Hexagonal PtNi4In from first principles

This crystal was derived from PdNi4In (P-6m2; itself made from Ni2In by substitution) by replacing Pd by Pt.

Method
PBEsol: plane-wave DFT (VASP), gave the structure
SevenNet-l3i5: machine-learned potential, relaxed for itself
r2SCAN: meta-GGA DFT (GPAW), at the PBEsol geometry
MS-B86bl: meta-GGA DFT (VASP), at the PBEsol geometry

Computing times, on virtual CPUs of a shared Intel Xeon server
Method | k-points | One run
PBEsol (VASP) | 11×11×8 | not given
r2SCAN (GPAW) | 11×11×8 | 17 min on 8 CPUs
MS-B86bl (VASP) | 11×11×8 | not given
SevenNet-l3i5 | n/a | under 1 s on 1 CPU
PBEsol+DMFT (w2dynamics) | 16×16×12 | not given
One run is the wall time to compute the 6-atom cell from scratch, at fixed geometry with those k-points, plus any analysis of its bands, orbitals and charges, which differs between methods. DMFT's k-points and times are for primitive cells, which can have fewer atoms, and one run covers its bands and all the iterations of its loop.

A machine-learned potential finds that this structure, once disturbed, distorts and gains at least 109 meV per atom. MS-B86bl is a meta-GGA “made simple”, meant for molecules on metals. The density of states is a broadened average over interpolated bands, and can be 20% or more from the value at the Fermi level itself. The spins were started parallel, and another order may lie lower.

Structure
data_PtNi4In
_symmetry_space_group_name_H-M 'P-6m2'
_symmetry_Int_Tables_number 187
_cell_length_a 4.196
_cell_length_b 4.196
_cell_length_c 5.048
_cell_angle_alpha 90
_cell_angle_beta 90
_cell_angle_gamma 120
loop_
_atom_site_label
_atom_site_fract_x
_atom_site_fract_y
_atom_site_fract_z
Ni1 0 0 0.2405
Ni2 0.6667 0.3333 0.5
Ni3 0.3333 0.6667 0
Pt1 0.6667 0.3333 0
In1 0.3333 0.6667 0.5

Properties
Property | PBEsol | SevenNet-l3i5 | r2SCAN | MS-B86bl
Formation energy (eV/atom) | 0.019 | −0.006 | n/a | n/a
Spin moment per atom (μB) | 0.13 | n/a | 0.21 | 0.17
Volume per atom (Å³) | 12.83 | 13.19 | n/a | n/a
Density of states at E_F (states/eV per atom) | 1.47 | n/a | 1.12 | 1.22

It has no band gap in PBEsol, and the states at the Fermi level are mainly Ni d. Dynamical mean-field theory (PBEsol+DMFT in w2dynamics; U = 8.5 eV and J = 0.93 eV on Ni d) describes the paramagnet at 600 K. Such results depend on U and J. The paramagnet is a Fermi liquid. It has a mass enhancement of 1.8 and no large unscreened d moment.

Stability
At 0 K, SevenNet-l3i5 finds it unstable against strain.